Relaxed structures: KAlSiO4

In KAlSiO4, every K atom was replaced by Na, Rb, Cs or Tl. Each began in the structure of KAlSiO4, and the atoms and the lattice relaxed within its symmetry.

KAlSiO4 (P63), relaxed in PBE (VASP):
{"group": "P6_3", "cell": {"a": 5.229, "c": 8.86}, "sites": [["Al", "2b", "1/3", "2/3", 0.0495], ["K", "2a", 0, 0, 0.2432], ["O", "2b", "1/3", "2/3", 0.2472], ["O", "6c", 0.0145, 0.3965, 0.4897], ["Si", "2b", "1/3", "2/3", 0.4316]]}

RbAlSiO4 (P63), held on the lattice of KAlSiO4, relaxed in PBE (VASP):
{"group": "P6_3", "cell": {"a": 5.229, "c": 8.86}, "sites": [["Al", "2b", "1/3", "2/3", 0.0502], ["O", "2b", "1/3", "2/3", 0.2475], ["O", "6c", 0.014, 0.4009, 0.49], ["Rb", "2a", 0, 0, 0.2413], ["Si", "2b", "1/3", "2/3", 0.4316]]}
